Relaxed structures: Ta5NbC2N4

In Ta5NbC2N4, every Nb atom was replaced by Ti, V or W. Each began in the structure of Ta5NbC2N4, and the atoms and the lattice relaxed within its symmetry.

Ta5NbC2N4 (Cm), relaxed in PBE (VASP):
{"group": "Cm", "cell": {"a": 10.519, "b": 5.867, "c": 5.264, "beta": 119.5}, "sites": [["C", "2a", 0.0004, 0.5, 0.3919], ["C", "2a", 0.1951, 0, 0.0011], ["N", "2a", 0.001, 0, 0.393], ["N", "2a", 0.1972, 0.5, 0.0015], ["N", "2a", 0.3043, 0, 0.6079], ["N", "2a", 0.3048, 0.5, 0.6106], ["Nb", "2a", 0.4977, 0.5, 0], ["Ta", "2a", 0.4991, 0, 0.9935], ["Ta", "4b", 0.1666, 0.2501, 0.6673], ["Ta", "4b", 0.3336, 0.247, 0.333]]}
